Crystal record: Zr2TiSe6 (C2/m)

The starting structure is that of ZrSe2 (P-3m1), with 1/3 of the Zr replaced by Ti in one ordered arrangement.

Method
We optimised the atoms and lattice with plane-wave r2SCAN+D3(BJ) in VASP, keeping the symmetry. We then ran LDA (GPAW) on the result. For comparison we relaxed it with rev-vdW-DF2 (VASP).

Computing times, on virtual CPUs of a shared Intel Xeon server
Method | k-points | One run
r2SCAN+D3(BJ) (VASP) | 9×9×4 | not given
r2SCAN+D3(BJ) (GPAW) | 9×9×4 | 8.3 min on 8 CPUs
rev-vdW-DF2 (VASP) | 9×9×4 | not given
LDA (GPAW) | 9×9×4 | 5.4 min on 4 CPUs
r2SCAN+rVV10 (VASP) | 9×9×4 | not given
One run is the wall time to compute the 9-atom cell from scratch, at fixed geometry with those k-points, plus any analysis of its bands, orbitals and charges, which differs between methods.

The density of states is a broadened average over interpolated bands, and can be 20% or more from the value at the Fermi level itself.

Properties
Property | r2SCAN+D3(BJ) | rev-vdW-DF2 | LDA
Band gap (eV) | 0.25 | 0.00 | 0.00
Formation energy (eV/atom) | −1.473 | −1.281 | n/a
Volume per atom (Å³) | 24.31 | 23.91 | n/a
Density of states at E_F (states/eV per atom) | n/a | 0.18 | 0.17

Structure
The crystal is monoclinic (C2/m). Its primitive cell in JSON:
{"lattice_angstrom": [[0.0, -3.7119, 0.0], [-6.9129, 1.856, -0.0546], [2.4892, 0.0, -8.5061]], "species": ["Ti", "Se", "Se", "Se", "Se", "Se", "Se", "Zr", "Zr"], "fractional": [[0.0, 0.0, 0.5], [0.1364, 0.2729, 0.034], [0.5324, 0.0649, 0.3166], [0.8099, 0.6197, 0.3704], [0.1901, 0.3803, 0.6296], [0.4676, 0.9351, 0.6834], [0.8636, 0.7271, 0.966], [0.3371, 0.6742, 0.1688], [0.6629, 0.3258, 0.8312]]}